Crystal record: NaLi3Fe4O8 (P-1)

The starting structure is that of Li2CrFeO4 (P-1), with Cr replaced by Fe, and the Li on one of its sites replaced by Na.

VASP relaxed the atoms and the lattice in PBE+U, with PBE PAW potentials (Li_sv, O, Na_pv, Fe_pv), a 520 eV cutoff, Gaussian smearing of 0.05 eV, U = 5.3 eV on Fe d and 5×5×4 k-points along the computed cell's own vectors. r2SCAN was run once at that geometry, with no U, from the same starting spins. The spins are collinear and spin–orbit coupling is left out, so no moment has an orbital part. An atom's moment is the part within a sphere round it, so the atoms' moments needn't add up to the cell's. In a test, such moments on V to Ni lay typically 0.2 to 0.4 μB from measured ordered moments. In a test, a search of spin orders like the one below ended with antiparallel spins for three in four known antiferromagnets, and with parallel ones for seven in eight ferromagnets.

Computing times, on virtual CPUs of a shared Intel Xeon server
Method | k-points | Work | Runs | Total CPU time
PBE+U (VASP) | 5×5×4 | 1 cell of 16 atoms, relaxed | 6 | 2.3 h
r2SCAN (VASP) | 5×5×4 | 1 cell of 16 atoms, fixed geometry | 1 | 54 min
A total includes any relaxation, mostly from another method's geometry, and further runs for band edges, spin states, other properties or references, whose cells and meshes can differ.

The PBE+U formation energy is against the pure elements, each relaxed by the same method but with no U on Fe. It includes the fitted corrections of Wang et al. (2021) that the Materials Project uses: −0.687 eV for each O and −2.256 eV for each Fe. In a test on known compounds, such values lay typically 0.05 eV per atom from measured enthalpies, and over 0.18 in one case of ten. It doesn't show whether the crystal is stable against other compounds.

Property | Method and value
Net spin moment of the 16-atom cell | PBE+U gives 0.00 μB, r2SCAN gives 0.00 μB
Formation energy | PBE+U gives −1.908 eV/atom
Volume | PBE+U gives 9.85 Å³ per atom

In PBE+U the state given has antiparallel spins that cancel, and a gap at the computed k-points. Its spins started with sizes of 5 μB on Fe. The crystal was first relaxed from a start with parallel spins, and two other patterns of signs were then tried at that geometry. The lower lay 7 meV per atom of Fe below the first state, so it was relaxed in its turn and is the one given. The first had parallel spins, with a net moment of 20.00 μB for this cell. So small a difference leaves the true order open. The relaxation kept the symmetry of the atoms and their starting spins. Any distortions of under 0.02 Å were then averaged out.

The crystal is triclinic (P-1). Its 16-atom cell in fractional coordinates:
a, b, c = 5.2, 5.32, 6.025 Å; α, β, γ = 73.71°, 90.05°, 80.59°
Li 0.5008 0.9987 0.2583
Li 0 0 0.5
Li 0.4992 0.0013 0.7417
O 0.1223 0.2863 0.1838
O 0.3893 0.7179 0.0727
O 0.6227 0.2714 0.4324
O 0.8747 0.7188 0.3261
O 0.1253 0.2812 0.6739
O 0.3773 0.7286 0.5676
O 0.6107 0.2821 0.9273
O 0.8777 0.7137 0.8162
Na 0 0 0
Fe 0.749 0.4988 0.1265
Fe 0.251 0.5012 0.8735
Fe 0.2516 0.4998 0.3767
Fe 0.7484 0.5002 0.6233

Spin moments in μB, in the same order of atoms:
PBE+U: 0.00 0.00 0.00 0.08 0.10 −0.08 −0.09 −0.09 −0.08 0.10 0.08 0.00 4.27 4.27 −4.27 −4.27
r2SCAN: 0.00 0.00 0.00 0.10 0.13 −0.11 −0.12 −0.12 −0.11 0.13 0.10 0.00 4.09 4.09 −4.09 −4.09